Relaxed structures: NaNbSeS

Films of NaNbSeS with (11-20) faces were cut to different thicknesses. Each has the bulk's composition, and bare surfaces. Indices refer to the conventional cell of the ordered crystal (P-6m2). The in-plane lattice was held at the bulk's, and all atoms relaxed.

The (11-20) surface of NaNbSeS (P-6m2), 3.4 Å film, relaxed in LDA (GPAW):
16
Lattice="14.3555 0 0 0 5.904 0 0 0 14.7044" pbc="T T F"
Na 3.525 2.895 6.31
Na 10.831 2.895 6.31
Se 5.393 5.072 6.311
Se 8.962 5.072 6.311
S 1.699 0.872 6.482
S 12.656 0.872 6.482
Nb 7.178 0.651 7.339
Nb 0 5.288 7.335
Nb 0 2.336 7.37
Nb 7.178 3.603 7.365
S 1.699 3.824 8.223
S 12.656 3.824 8.223
Se 5.393 2.12 8.393
Se 8.962 2.12 8.393
Na 3.525 5.847 8.395
Na 10.831 5.847 8.395

The (11-20) surface of NaNbSeS (P-6m2), 5.1 Å film, relaxed in LDA (GPAW):
24
Lattice="14.3555 0 0 0 5.904 0 0 0 16.4088" pbc="T T F"
Se 5.376 5.074 6.224
Se 8.98 5.074 6.224
S 1.672 0.872 6.406
S 12.683 0.872 6.406
Na 3.507 2.904 6.351
Na 10.849 2.904 6.351
Nb 7.178 3.545 6.826
Nb 0 2.432 6.9
Nb 0 0.117 8.204
Se 5.552 1.979 8.204
Se 8.803 1.979 8.204
S 1.561 3.933 8.204
S 12.795 3.933 8.204
Nb 7.178 5.729 8.204
Na 3.5 5.864 8.204
Na 10.856 5.864 8.204
Nb 0 2.432 9.509
Nb 7.178 3.545 9.583
S 1.672 0.872 10.003
S 12.683 0.872 10.003
Na 3.507 2.904 10.058
Na 10.849 2.904 10.058
Se 5.376 5.074 10.185
Se 8.98 5.074 10.185

The (11-20) surface of NaNbSeS (P-6m2), 6.8 Å film, relaxed in LDA (GPAW):
32
Lattice="14.3555 0 0 0 5.904 0 0 0 18.1132" pbc="T T F"
Na 3.473 2.954 6.295
Na 10.883 2.954 6.295
Se 5.471 4.988 6.34
Se 8.884 4.988 6.34
S 1.616 0.971 6.522
S 12.739 0.971 6.522
Nb 0 2.602 6.996
Nb 7.178 3.29 6.966
Na 3.472 5.862 8.1
Na 10.883 5.862 8.1
Nb 7.178 0.043 8.202
Se 5.449 1.956 8.195
Se 8.906 1.956 8.195
S 1.592 3.95 8.22
S 12.763 3.95 8.22
Nb 0 5.84 8.212
S 1.592 0.998 9.893
S 12.763 0.998 9.893
Nb 0 2.888 9.901
Nb 7.178 2.995 9.911
Se 5.449 4.908 9.919
Se 8.906 4.908 9.919
Na 3.472 2.91 10.013
Na 10.883 2.91 10.013
Nb 7.178 0.338 11.148
Nb 0 5.554 11.117
S 1.616 3.923 11.591
S 12.739 3.923 11.591
Na 3.473 0.002 11.818
Na 10.883 0.002 11.818
Se 5.471 2.036 11.773
Se 8.884 2.036 11.773

The (11-20) surface of NaNbSeS (P-6m2), 8.5 Å film, relaxed in LDA (GPAW):
40
Lattice="14.3555 0 0 0 5.904 0 0 0 19.8175" pbc="T T F"
Se 5.309 5.001 6.164
Se 9.047 5.001 6.164
Na 3.527 2.814 6.262
Na 10.829 2.814 6.262
S 1.562 0.994 6.491
S 12.794 0.994 6.491
Nb 7.178 3.642 6.831
Nb 0 2.706 6.908
Na 3.43 0 8.067
Na 10.926 0 8.067
Se 5.605 1.968 8.115
Se 8.751 1.968 8.115
Nb 0 5.805 8.168
S 1.596 3.929 8.256
S 12.76 3.929 8.256
Nb 7.178 5.743 8.34
S 1.466 0.908 9.909
S 12.889 0.908 9.909
Na 3.48 2.811 9.909
Na 10.876 2.811 9.909
Nb 0 2.948 9.909
Nb 7.178 3.137 9.909
Se 5.337 4.973 9.909
Se 9.019 4.973 9.909
Nb 7.178 5.743 11.478
S 1.596 3.929 11.562
S 12.76 3.929 11.562
Nb 0 5.805 11.65
Se 5.605 1.968 11.703
Se 8.751 1.968 11.703
Na 3.43 0 11.751
Na 10.926 0 11.751
Nb 0 2.706 12.91
Nb 7.178 3.642 12.986
S 1.562 0.994 13.326
S 12.794 0.994 13.326
Na 3.527 2.814 13.556
Na 10.829 2.814 13.556
Se 5.309 5.001 13.653
Se 9.047 5.001 13.653
